Tetragonal FePd2Au from first principles

The starting structure is a calculated one, made by putting other elements into a structure from the Materials Project or the Crystallography Open Database and relaxing it with the learned potential PET-OMat.

We optimised the atoms and lattice with plane-wave PBEsol in our DFT code, keeping the symmetry. We then ran the hybrid HSE06 (our DFT code) on the result. For comparison we relaxed it with the machine-learned potential PET-OMat-S and r2SCAN (our DFT code).

Computing times, on virtual CPUs of a shared AMD EPYC server
Method | k-points | One run
PBEsol (our DFT code) | 14×14×5 | 34 s on 1 CPU
r2SCAN (our DFT code) | 14×14×5 | 29 s on 1 CPU
rMS-RPBEl (VASP) | 14×14×5 | not given
HSE12s (our DFT code) | 13×13×5 | 39 s on 8 CPUs
HSE06 (our DFT code) | 13×13×5 | 46 s on 8 CPUs
PET-OMat-S | n/a | under 1 s on 1 CPU
PBEsol+DMFT (w2dynamics) | 12×12×4 | not given
One run is the wall time to compute the 4-atom cell from scratch, at fixed geometry with those k-points, plus any analysis of its bands, orbitals and charges, which differs between methods. DMFT's k-points and times are for primitive cells, which can have fewer atoms, and one run covers its bands and all the iterations of its loop.

HSE06 tends to make a metal's bands too wide and its moments too large, so a GGA is often nearer to measurement. The density of states is a broadened average over interpolated bands, and can be 20% or more from the value at the Fermi level itself. Bulk FePd2Au was computed with parallel spins. At its relaxed geometry under PBEsol, the lower of two antiparallel starts ends about 25 meV per magnetic atom higher, and no other order was tried. A review of the runs doubts the spin moment per atom from HSE06 (our DFT code), as the run may have ended in a false, metastable or unconverged electronic or spin state.

Property | PBEsol | HSE06 | PET-OMat-S | r2SCAN
Formation energy (eV/atom) | −0.085 | n/a | −0.111 | −0.165
Spin moment per atom (μB) | 0.91 | 0.96 | n/a | 0.98
Volume per atom (Å³) | 14.51 | n/a | 15.24 | 15.11
Bulk modulus (GPa) | 188 | n/a | 141 | 168
Density of states at E_F (states/eV per atom) | 0.67 | 0.35 | n/a | 0.43
Shear modulus (GPa) | 60 | n/a | 44 | 46
Debye temperature from elasticity (K) | 292 | n/a | 252 | 257
Highest phonon at Γ (cm⁻¹) | 258 | n/a | 236 | 234

It has no band gap in PBEsol, and the states at the Fermi level are mainly Fe d and Pd d. It has none in HSE12s or HSE06 either. Dynamical mean-field theory (PBEsol+DMFT in w2dynamics; U = 6.6 eV and J = 0.82 eV on Fe d; U = 5.1 eV and J = 0.7 eV on Pd d) describes the paramagnet at 600 K. Such results depend on U and J. The paramagnet is a metal whose carriers scatter strongly off the large moments of Fe, so no mass enhancement is given. It has unscreened d moments of up to 2.9 μB.

At 0 K, PBEsol finds no imaginary vibration at the zone centre.

data_FePd2Au
_symmetry_space_group_name_H-M 'P4/mmm'
_symmetry_Int_Tables_number 123
_cell_length_a 2.767
_cell_length_b 2.767
_cell_length_c 7.581
_cell_angle_alpha 90
_cell_angle_beta 90
_cell_angle_gamma 90
loop_
_atom_site_label
_atom_site_fract_x
_atom_site_fract_y
_atom_site_fract_z
Fe1 0 0 0
Pd1 0.5 0.5 0.226
Au1 0 0 0.5